Relaxed structures: TiS

A uniaxial stress strained TiS along [0001]. Positive strain is tensile. The atoms and the rest of the lattice relaxed, so that the only stress is the imposed one.

TiS (P63/mmc), -1.6% uniaxial strain along [0001], relaxed in PBEsol (GPAW):
{"group": "P6_3/mmc", "cell": {"a": 3.226, "c": 6.313}, "sites": [["S", "2c", "1/3", "2/3", 0.25], ["Ti", "2a", 0, 0, 0]]}

TiS (P63/mmc), -0.8% uniaxial strain along [0001], relaxed in PBEsol (GPAW):
{"group": "P6_3/mmc", "cell": {"a": 3.217, "c": 6.364}, "sites": [["S", "2c", "1/3", "2/3", 0.25], ["Ti", "2a", 0, 0, 0]]}

TiS (P63/mmc), +0.8% uniaxial strain along [0001], relaxed in PBEsol (GPAW):
{"group": "P6_3/mmc", "cell": {"a": 3.2, "c": 6.467}, "sites": [["S", "2c", "1/3", "2/3", 0.25], ["Ti", "2a", 0, 0, 0]]}

TiS (P63/mmc), +1.6% uniaxial strain along [0001], relaxed in PBEsol (GPAW):
{"group": "P6_3/mmc", "cell": {"a": 3.192, "c": 6.518}, "sites": [["S", "2c", "1/3", "2/3", 0.25], ["Ti", "2a", 0, 0, 0]]}

TiS (P63/mmc), +1.6% uniaxial strain along [0001], other dimensions held, relaxed in PBEsol (GPAW):
{"group": "P6_3/mmc", "cell": {"a": 3.208, "c": 6.518}, "sites": [["S", "2c", "1/3", "2/3", 0.25], ["Ti", "2a", 0, 0, 0]]}
